Relaxed structures: In2AlAs3

In In2AlAs3, every As atom was replaced by N, P or Sb. Each began in the structure of In2AlAs3, and the atoms and the lattice relaxed within its symmetry.

In2AlN3 (P3m1), relaxed in PBE:
{"group": "P3m1", "cell": {"a": 3.411, "c": 16.901}, "sites": [["Al", "1a", 0, 0, 0.2047], ["Al", "1b", "1/3", "2/3", 0.8821], ["In", "1a", 0, 0, 0.7197], ["In", "1b", "1/3", "2/3", 0.3648], ["In", "1c", "2/3", "1/3", 0.0425], ["In", "1c", "2/3", "1/3", 0.5419], ["N", "1a", 0, 0, 0.3156], ["N", "1a", 0, 0, 0.8503], ["N", "1b", "1/3", "2/3", 0.4927], ["N", "1b", "1/3", "2/3", 0.9929], ["N", "1c", "2/3", "1/3", 0.1729], ["N", "1c", "2/3", "1/3", 0.67]]}

In2AlP3 (P3m1), held on the lattice of In2AlAs3, relaxed in PBE:
{"group": "P3m1", "cell": {"a": 4.264, "c": 20.927}, "sites": [["Al", "1a", 0, 0, 0.2061], ["Al", "1b", "1/3", "2/3", 0.8793], ["In", "1a", 0, 0, 0.7146], ["In", "1b", "1/3", "2/3", 0.3684], ["In", "1c", "2/3", "1/3", 0.0416], ["In", "1c", "2/3", "1/3", 0.5413], ["P", "1a", 0, 0, 0.3232], ["P", "1a", 0, 0, 0.8434], ["P", "1b", "1/3", "2/3", 0.4962], ["P", "1b", "1/3", "2/3", 0.9964], ["P", "1c", "2/3", "1/3", 0.1702], ["P", "1c", "2/3", "1/3", 0.6693]]}
